Relaxed structures: MnFeNiGa

Films of MnFeNiGa with (110) faces were cut to different thicknesses. Each has the bulk's composition, and bare surfaces. The in-plane lattice was held at the bulk's, and all atoms relaxed.

The (110) surface of MnFeNiGa (F-43m), 4.0 Å film, spin-polarized, relaxed in PBEsol:
8
Lattice="5.6656 0 0 0 4.0062 0 0 0 15.0031" pbc="T T F"
Mn 2.839 2.003 6.124
Ga 5.638 2.003 6.179
Ni 1.317 0 6.726
Fe 4.37 0 6.846
Fe 1.537 2.003 8.157
Ni 4.15 2.003 8.277
Ga 2.806 0 8.825
Mn 0.006 0 8.88

The (110) surface of MnFeNiGa (F-43m), 6.0 Å film, spin-polarized, relaxed in PBEsol (doubtful):
12
Lattice="5.6656 0 0 0 4.0062 0 0 0 17.0062" pbc="T T F"
Ga 0.002 2.003 6.311
Mn 2.837 2.003 6.527
Ni 1.383 0 6.606
Fe 4.307 0 6.556
Ga 2.855 0 8.503
Mn 5.633 0 8.503
Fe 1.33 2.003 8.503
Ni 4.284 2.003 8.503
Ni 1.383 0 10.401
Fe 4.307 0 10.451
Mn 2.837 2.003 10.48
Ga 0.002 2.003 10.695

The (110) surface of MnFeNiGa (F-43m), 8.0 Å film, spin-polarized, relaxed in PBEsol (doubtful):
16
Lattice="5.6656 0 0 0 4.0062 0 0 0 19.0093" pbc="T T F"
Ga 0.042 2.003 6.334
Mn 2.851 2.003 6.489
Ni 1.392 0 6.596
Fe 4.26 0 6.629
Fe 1.407 2.003 8.448
Mn 5.655 0 8.499
Ni 4.245 2.003 8.48
Ga 2.81 0 8.57
Ga 5.643 2.003 10.439
Ni 1.412 0 10.529
Mn 2.822 2.003 10.51
Fe 4.24 0 10.561
Fe 1.427 2.003 12.38
Ni 4.224 2.003 12.414
Mn 0.018 0 12.52
Ga 2.875 0 12.675
